Relaxed structures: SnPbZrTiO6

Biaxial strain was applied to SnPbZrTiO6 in the (001) plane. Positive strain is tensile. Indices refer to the conventional cell of the ordered crystal (Imm2). On the tetragonal axes of the simpler crystal in which Sn and Pb aren't told apart, (001) is of the type {001}. The atoms and the rest of the lattice relaxed, so that the only stress is the imposed one.

SnPbZrTiO6 (Imm2), unstable to distortion according to a learned potential, relaxed in r2SCAN (VASP):
{"group": "Imm2", "cell": {"a": 5.618, "b": 5.678, "c": 8.557}, "sites": [["O", "2a", 0, 0, 0.0067], ["O", "2a", 0, 0, 0.4846], ["O", "8e", 0.25, 0.2627, 0.76], ["Pb", "2b", 0, 0.5, 0.4383], ["Sn", "2b", 0, 0.5, 0.917], ["Ti", "2a", 0, 0, 0.2152], ["Zr", "2a", 0, 0, 0.708]]}

SnPbZrTiO6 (Imm2), -2.4% biaxial strain in the (001) plane, relaxed in r2SCAN (VASP):
{"group": "Imm2", "cell": {"a": 5.484, "b": 5.542, "c": 9.162}, "sites": [["O", "2a", 0, 0, 0.0189], ["O", "2a", 0, 0, 0.4882], ["O", "8e", 0.2499, 0.26, 0.7633], ["Pb", "2b", 0, 0.5, 0.4318], ["Sn", "2b", 0, 0.5, 0.9117], ["Ti", "2a", 0, 0, 0.2104], ["Zr", "2a", 0, 0, 0.6955]]}

SnPbZrTiO6 (Imm2), -1.2% biaxial strain in the (001) plane, relaxed in r2SCAN (VASP):
{"group": "Imm2", "cell": {"a": 5.551, "b": 5.61, "c": 8.827}, "sites": [["O", "2a", 0, 0, 0.0123], ["O", "2a", 0, 0, 0.486], ["O", "8e", 0.25, 0.2614, 0.7618], ["Pb", "2b", 0, 0.5, 0.4354], ["Sn", "2b", 0, 0.5, 0.9149], ["Ti", "2a", 0, 0, 0.2126], ["Zr", "2a", 0, 0, 0.7016]]}

SnPbZrTiO6 (Imm2), -1.2% biaxial strain in the (001) plane, relaxed in PBEsol (VASP):
{"group": "Imm2", "cell": {"a": 5.54, "b": 5.594, "c": 8.633}, "sites": [["O", "2a", 0, 0, 0.006], ["O", "2a", 0, 0, 0.4843], ["O", "8e", 0.2485, 0.2384, 0.2604], ["Pb", "2b", 0, 0.5, 0.4389], ["Sn", "2b", 0, 0.5, 0.9204], ["Ti", "2a", 0, 0, 0.2128], ["Zr", "2a", 0, 0, 0.7059]]}

SnPbZrTiO6 (Imm2), +1.2% biaxial strain in the (001) plane, relaxed in r2SCAN (VASP):
{"group": "Imm2", "cell": {"a": 5.686, "b": 5.746, "c": 8.375}, "sites": [["O", "2a", 0, 0, 0.0041], ["O", "2a", 0, 0, 0.4836], ["O", "8e", 0.2495, 0.2634, 0.7586], ["Pb", "2b", 0, 0.5, 0.4394], ["Sn", "2b", 0, 0.5, 0.9175], ["Ti", "2a", 0, 0, 0.2182], ["Zr", "2a", 0, 0, 0.7127]]}

SnPbZrTiO6 (Imm2), +1.2% biaxial strain in the (001) plane, relaxed in PBEsol (VASP):
{"group": "Imm2", "cell": {"a": 5.675, "b": 5.73, "c": 8.269}, "sites": [["O", "2a", 0, 0, 0.0011], ["O", "2a", 0, 0, 0.4822], ["O", "8e", 0.2492, 0.2372, 0.2573], ["Pb", "2b", 0, 0.5, 0.4416], ["Sn", "2b", 0, 0.5, 0.9215], ["Ti", "2a", 0, 0, 0.2191], ["Zr", "2a", 0, 0, 0.7153]]}

SnPbZrTiO6 (Imm2), +2.4% biaxial strain in the (001) plane, relaxed in r2SCAN (VASP):
{"group": "Imm2", "cell": {"a": 5.753, "b": 5.815, "c": 8.245}, "sites": [["O", "2a", 0, 0, 0.5171], ["O", "2a", 0, 0, 0.997], ["O", "8e", 0.2489, 0.2638, 0.2424], ["Pb", "2b", 0, 0.5, 0.5608], ["Sn", "2b", 0, 0.5, 0.0831], ["Ti", "2a", 0, 0, 0.779], ["Zr", "2a", 0, 0, 0.2837]]}

SnPbZrTiO6 (Imm2), +2.4% biaxial strain in the (001) plane, relaxed in PBEsol (VASP):
{"group": "Imm2", "cell": {"a": 5.742, "b": 5.798, "c": 8.158}, "sites": [["O", "2a", 0, 0, 0.5184], ["O", "2a", 0, 0, 0.9993], ["O", "8e", 0.2498, 0.237, 0.7436], ["Pb", "2b", 0, 0.5, 0.559], ["Sn", "2b", 0, 0.5, 0.0794], ["Ti", "2a", 0, 0, 0.778], ["Zr", "2a", 0, 0, 0.2815]]}

SnPbZrTiO6 (Imm2), +2.4% biaxial strain in the (001) plane, other dimensions held, relaxed in r2SCAN (VASP):
{"group": "Imm2", "cell": {"a": 5.753, "b": 5.815, "c": 8.552}, "sites": [["O", "2a", 0, 0, 0.0107], ["O", "2a", 0, 0, 0.4875], ["O", "8e", 0.2493, 0.2624, 0.7598], ["Pb", "2b", 0, 0.5, 0.4326], ["Sn", "2b", 0, 0.5, 0.9115], ["Ti", "2a", 0, 0, 0.2179], ["Zr", "2a", 0, 0, 0.7105]]}

SnPbZrTiO6 (Imm2), +2.4% biaxial strain in the (001) plane, other dimensions held, relaxed in PBEsol (VASP):
{"group": "Imm2", "cell": {"a": 5.742, "b": 5.798, "c": 8.415}, "sites": [["O", "2a", 0, 0, 0.0067], ["O", "2a", 0, 0, 0.4858], ["O", "8e", 0.2495, 0.238, 0.2585], ["Pb", "2b", 0, 0.5, 0.4351], ["Sn", "2b", 0, 0.5, 0.9158], ["Ti", "2a", 0, 0, 0.2188], ["Zr", "2a", 0, 0, 0.7137]]}
